HfMoGe2 (Imm2)

The starting structure is that of TaAs (I4_1md), with As replaced by Ge and Ta replaced by equal parts of Hf and Mo in one ordered arrangement.

We optimised the atoms and lattice with plane-wave r2SCAN in our DFT code, keeping the symmetry. For comparison we relaxed it with the hybrid HSE06 (our DFT code).

Computing times, on virtual CPUs of a shared AMD EPYC server
Method | k-points | One run
r2SCAN (our DFT code) | 12×12×12 | 2.1 min on 1 CPU
r2SCAN (VASP) | 12×12×12 | not given
r2SCAN+SOC (our DFT code) | 12×12×12 | 2.7 min on 2 CPUs
MS-PBEl (VASP) | 12×12×12 | not given
HSE03 (our DFT code) | 10×10×10 | 61 s on 8 CPUs
HSE06 (our DFT code) | 10×10×10 | 79 s on 8 CPUs
PBEsol+DMFT (w2dynamics) | 10×10×10 | not given
One run is the wall time to compute the 4-atom cell from scratch, at fixed geometry with those k-points, plus any analysis of its bands, orbitals and charges, which differs between methods. DMFT's k-points and times are for primitive cells, which can have fewer atoms, and one run covers its bands and all the iterations of its loop.

The plasma energy is the unscreened one, from the bands' slopes on the Fermi surface, which was sampled on a fine grid of its own, and not on the k-mesh. It is not the plasmon's energy, which is shifted by transitions between bands. Among metals that have been measured, Drude fits to optical data mostly come within 10% of such values for simple and noble metals. They are up to about 40% lower for transition metals and their compounds, and lower still for strongly correlated ones. The mean over directions is a root mean square. Spin-orbit coupling can matter with Hf: in tests on metals with 5d elements, it lowered the plasma energy by 5% typically and 17% at most. The product ρλ of resistivity and mean free path follows from the Fermi surface alone, which was sampled on a fine grid of its own, and not on the k-mesh. It assumes one mean free path λ for all electrons, and gives neither ρ nor λ by itself. The smaller it is, the less resistivity a thin film's or wire's surfaces add. As a guide to real films it is rough: among metals that have been measured, fits to resistivity against thickness match it for some, and are larger for most, at times tenfold. The mean over directions is a harmonic one. Spin-orbit coupling can matter with Hf: in tests on W and Pt, it raised ρλ by 10 to 25%. HSE06 tends to make a metal's bands too wide and its moments too large, so a GGA is often nearer to measurement.

The crystal is orthorhombic (Imm2). Its primitive cell in extended XYZ format, in Å:
4
Lattice="-3.4395 0 0 0 3.3925 0 1.7197 -1.6962 -6.2236" pbc="T T T"
Ge 0 1.696 -2.179
Ge -1.72 1.696 -4.983
Mo -1.72 0 -3.148
Hf -1.72 1.696 -0.081

At 0 K, HSE06 finds no imaginary vibration at the zone centre.

Property | Method and value
Formation energy (eV/atom) | r2SCAN gives −0.124, HSE06 gives −0.116
Volume per atom (Å³) | r2SCAN gives 18.15, HSE06 gives 18.03
Drude plasma energy (mean over directions), in eV | r2SCAN gives 2.98
Resistivity times mean free path, ρλ (mean over directions), in 10⁻¹⁶ Ω m² | r2SCAN gives 18.2

It has no band gap in r2SCAN, and the states at the Fermi level are mainly Mo d and Hf d. It has none in HSE03 or HSE06 either. Dynamical mean-field theory (PBEsol+DMFT in w2dynamics; U = 3.2 eV and J = 0.53 eV on Mo d) describes the paramagnet at 600 K. Such results depend on U and J. The paramagnet is a Fermi liquid. It has a mass enhancement of 1.1 and no large unscreened d moment.